Relaxed structures: Ba2CuWO6

One point defect at a time was put into Ba2CuWO6: O vacancy (6-fold site); F interstitial. The perfect cell has 30 atoms. Its lattice was held, and the atoms relaxed.

A neutral O vacancy (6-fold site) in Ba2CuWO6 (I4/mmm), 30-atom cell, spin-polarized, relaxed in r2SCAN:
{"group": "Fmm2", "cell": {"a": 7.838, "b": 26.337, "c": 7.838}, "sites": [["Ba", "8b", 0.25, 0.25, 0.2502], ["Ba", "16e", 0.2462, 0.09, 0.2518], ["Cu", "4a", 0, 0, 0.9815], ["Cu", "8c", 0, 0.1723, 0.5002], ["O", "4a", 0, 0, 0.2436], ["O", "8c", 0, 0.0666, 0.5466], ["O", "8c", 0, 0.0943, 0.9972], ["O", "8c", 0, 0.166, 0.2445], ["O", "8c", 0, 0.1678, 0.756], ["O", "8c", 0, 0.2405, 0.0023], ["O", "8d", 0.2454, 0, 0.4786], ["O", "16e", 0.2443, 0.1669, 0.0002], ["W", "4a", 0, 0, 0.4709], ["W", "8c", 0, 0.1678, 0.9988]]}

A neutral O vacancy (6-fold site) in Ba2CuWO6 (I4/mmm), 30-atom cell, spin-polarized, relaxed in PBEsol:
{"group": "Fmm2", "cell": {"a": 7.795, "b": 26.106, "c": 7.795}, "sites": [["Ba", "8b", 0.25, 0.25, 0.2498], ["Ba", "16e", 0.246, 0.09, 0.7479], ["Cu", "4a", 0, 0, 0.0189], ["Cu", "8c", 0, 0.1728, 0.5], ["O", "4a", 0, 0, 0.758], ["O", "8c", 0, 0.0671, 0.4507], ["O", "8c", 0, 0.0936, 0.0028], ["O", "8c", 0, 0.1659, 0.7544], ["O", "8c", 0, 0.1678, 0.2452], ["O", "8c", 0, 0.2412, 0.9973], ["O", "8d", 0.2468, 0, 0.5236], ["O", "16e", 0.2454, 0.1668, 0], ["W", "4a", 0, 0, 0.5285], ["W", "8c", 0, 0.1677, 0.0013]]}

A neutral F interstitial in Ba2CuWO6 (I4/mmm), 30-atom cell, spin-polarized, relaxed in r2SCAN:
31
Lattice="-5.5426 0 0 0 -5.5426 0 -2.7713 -2.7713 13.1684" pbc="T T T"
F -1.945 -4.733 0.071
O -4.345 -4.078 0.071
W -2.982 -2.86 0.071
O -0.966 -2.705 0.071
O -4.078 -1.402 0.071
O -1.4 -1.337 0.071
Cu -5.5 -0.041 0.071
O -2.753 -2.896 1.948
Ba -2.83 -5.669 2.399
Ba -5.576 -2.859 2.486
O -5.587 -5.613 2.591
W -5.59 -5.628 4.512
O -4.221 -4.28 4.51
O -1.4 -4.27 4.509
O -4.232 -1.45 4.5
O -1.408 -1.443 4.496
Cu -2.816 -2.863 4.569
O -5.588 -5.633 6.42
Ba -2.817 -5.631 6.647
Ba -5.589 -2.86 6.663
O -2.817 -2.862 6.89
Cu -5.587 -5.634 8.741
O -6.992 -7.051 8.8
O -4.171 -7.041 8.801
O -7.003 -4.221 8.81
O -4.179 -4.214 8.814
W -2.819 -2.856 8.799
O -2.816 -2.842 10.719
Ba -2.805 -5.631 10.824
Ba -5.601 -2.898 10.911
O -5.524 -5.668 11.362

A neutral F interstitial in Ba2CuWO6 (I4/mmm), 30-atom cell, spin-polarized, relaxed in PBEsol:
31
Lattice="-5.5116 0 0 0 -5.5116 0 -2.7558 -2.7558 13.0532" pbc="T T T"
F -1.954 -4.711 0.07
O -4.343 -4.043 0.07
W -2.964 -2.84 0.07
O -0.943 -2.691 0.07
O -4.052 -1.374 0.07
O -1.386 -1.327 0.07
Cu -5.465 -0.04 0.07
O -2.728 -2.878 1.948
Ba -2.815 -5.641 2.385
O -5.557 -5.581 2.547
Ba -5.543 -2.847 2.473
W -5.56 -5.598 4.471
O -4.189 -4.255 4.468
O -1.396 -4.24 4.469
Cu -2.801 -2.848 4.532
O -4.206 -1.45 4.458
O -1.408 -1.439 4.455
O -5.557 -5.603 6.381
Ba -2.802 -5.601 6.588
Ba -5.558 -2.845 6.606
O -2.801 -2.847 6.813
O -6.945 -7.011 8.725
O -4.152 -6.995 8.725
Cu -5.557 -5.604 8.662
O -6.961 -4.206 8.735
O -4.164 -4.194 8.739
W -2.804 -2.842 8.723
O -2.802 -2.825 10.647
Ba -2.787 -5.602 10.721
Ba -5.571 -2.886 10.809
O -5.484 -5.634 11.246
